Relaxed structures: MgZn7O8

Biaxial strain was applied to MgZn7O8 in the (0001) plane. Positive strain is tensile. The atoms and the rest of the lattice relaxed, so that the only stress is the imposed one.

MgZn7O8 (P3m1), -3% biaxial strain in the (0001) plane, relaxed in r2SCAN:
{"group": "P3m1", "cell": {"a": 6.283, "c": 5.352}, "sites": [["Mg", "1a", 0, 0, 0.0065], ["O", "1a", 0, 0, 0.3715], ["O", "1b", "1/3", "2/3", 0.8728], ["O", "3d", 0.3313, 0.1656, 0.874], ["O", "3d", 0.5001, 0.0003, 0.3725], ["Zn", "1b", "1/3", "2/3", 0.5069], ["Zn", "3d", 0.333, 0.1665, 0.5086], ["Zn", "3d", 0.5007, 0.0014, 0.0063]]}

MgZn7O8 (P3m1), -3% biaxial strain in the (0001) plane, relaxed in PBEsol:
{"group": "P3m1", "cell": {"a": 6.276, "c": 5.357}, "sites": [["Mg", "1a", 0, 0, 0.0073], ["O", "1a", 0, 0, 0.3729], ["O", "1b", "1/3", "2/3", 0.8722], ["O", "3d", 0.3321, 0.166, 0.8733], ["O", "3d", 0.5001, 0.0002, 0.3719], ["Zn", "1b", "1/3", "2/3", 0.5071], ["Zn", "3d", 0.3334, 0.1667, 0.5091], ["Zn", "3d", 0.5007, 0.0014, 0.0065]]}

MgZn7O8 (P3m1), -1.5% biaxial strain in the (0001) plane, relaxed in r2SCAN:
{"group": "P3m1", "cell": {"a": 6.38, "c": 5.278}, "sites": [["Mg", "1a", 0, 0, 0.0037], ["O", "1a", 0, 0, 0.3755], ["O", "1b", "1/3", "2/3", 0.8765], ["O", "3d", 0.3314, 0.1657, 0.8776], ["O", "3d", 0.5001, 0.0002, 0.3762], ["Zn", "1b", "1/3", "2/3", 0.5031], ["Zn", "3d", 0.3333, 0.1667, 0.5049], ["Zn", "3d", 0.5007, 0.0014, 0.0024]]}

MgZn7O8 (P3m1), -1.5% biaxial strain in the (0001) plane, relaxed in PBEsol:
{"group": "P3m1", "cell": {"a": 6.373, "c": 5.282}, "sites": [["Mg", "1a", 0, 0, 0.0043], ["O", "1a", 0, 0, 0.3769], ["O", "1b", "1/3", "2/3", 0.876], ["O", "3d", 0.3323, 0.1661, 0.8769], ["O", "3d", 0.5001, 0.0002, 0.3756], ["Zn", "1b", "1/3", "2/3", 0.5033], ["Zn", "3d", 0.3336, 0.1668, 0.5054], ["Zn", "3d", 0.5007, 0.0015, 0.0026]]}

MgZn7O8 (P3m1), +1.5% biaxial strain in the (0001) plane, relaxed in r2SCAN:
{"group": "P3m1", "cell": {"a": 6.575, "c": 5.116}, "sites": [["Mg", "1a", 0, 0, 0.9967], ["O", "1a", 0, 0, 0.384], ["O", "1b", "1/3", "2/3", 0.8844], ["O", "3d", 0.332, 0.166, 0.8852], ["O", "3d", 0.5001, 0.0001, 0.384], ["Zn", "1b", "1/3", "2/3", 0.4953], ["Zn", "3d", 0.3339, 0.1669, 0.4969], ["Zn", "3d", 0.5007, 0.0015, 0.9944]]}

MgZn7O8 (P3m1), +1.5% biaxial strain in the (0001) plane, relaxed in PBEsol:
{"group": "P3m1", "cell": {"a": 6.567, "c": 5.121}, "sites": [["Mg", "1a", 0, 0, 0.9971], ["O", "1a", 0, 0, 0.3852], ["O", "1b", "1/3", "2/3", 0.884], ["O", "3d", 0.3329, 0.1665, 0.8846], ["O", "3d", 0.5, 0, 0.3834], ["Zn", "1b", "1/3", "2/3", 0.4956], ["Zn", "3d", 0.3342, 0.1671, 0.4973], ["Zn", "3d", 0.5008, 0.0015, 0.9946]]}

MgZn7O8 (P3m1), +3% biaxial strain in the (0001) plane, relaxed in r2SCAN:
{"group": "P3m1", "cell": {"a": 6.672, "c": 5.024}, "sites": [["Mg", "1a", 0, 0, 0.9922], ["O", "1a", 0, 0, 0.3886], ["O", "1b", "1/3", "2/3", 0.8889], ["O", "3d", 0.3323, 0.1661, 0.8896], ["O", "3d", 0.5, 0, 0.3884], ["Zn", "1b", "1/3", "2/3", 0.491], ["Zn", "3d", 0.3342, 0.1671, 0.4924], ["Zn", "3d", 0.5008, 0.0015, 0.99]]}

MgZn7O8 (P3m1), +3% biaxial strain in the (0001) plane, relaxed in PBEsol:
{"group": "P3m1", "cell": {"a": 6.664, "c": 5.03}, "sites": [["Mg", "1a", 0, 0, 0.9925], ["O", "1a", 0, 0, 0.3898], ["O", "1b", "1/3", "2/3", 0.8884], ["O", "3d", 0.0001, 0.5, 0.3878], ["O", "3d", 0.3333, 0.1666, 0.8889], ["Zn", "1b", "1/3", "2/3", 0.4914], ["Zn", "3d", 0.3345, 0.1672, 0.4929], ["Zn", "3d", 0.5008, 0.0016, 0.9904]]}

MgZn7O8 (P3m1), +3% biaxial strain in the (0001) plane, other dimensions held, relaxed in r2SCAN:
{"group": "P3m1", "cell": {"a": 6.672, "c": 5.2}, "sites": [["Mg", "1a", 0, 0, 0.9972], ["O", "1a", 0, 0, 0.384], ["O", "1b", "1/3", "2/3", 0.8836], ["O", "3d", 0.3325, 0.1662, 0.8844], ["O", "3d", 0.5, 0.0001, 0.3833], ["Zn", "1b", "1/3", "2/3", 0.496], ["Zn", "3d", 0.3341, 0.167, 0.4977], ["Zn", "3d", 0.5008, 0.0016, 0.9951]]}

MgZn7O8 (P3m1), +3% biaxial strain in the (0001) plane, other dimensions held, relaxed in PBEsol:
{"group": "P3m1", "cell": {"a": 6.664, "c": 5.204}, "sites": [["Mg", "1a", 0, 0, 0.9975], ["O", "1a", 0, 0, 0.3853], ["O", "1b", "1/3", "2/3", 0.8832], ["O", "3d", 0.3334, 0.1667, 0.8838], ["O", "3d", 0.5, 0, 0.3827], ["Zn", "1b", "1/3", "2/3", 0.4962], ["Zn", "3d", 0.3344, 0.1672, 0.4981], ["Zn", "3d", 0.5008, 0.0017, 0.9953]]}
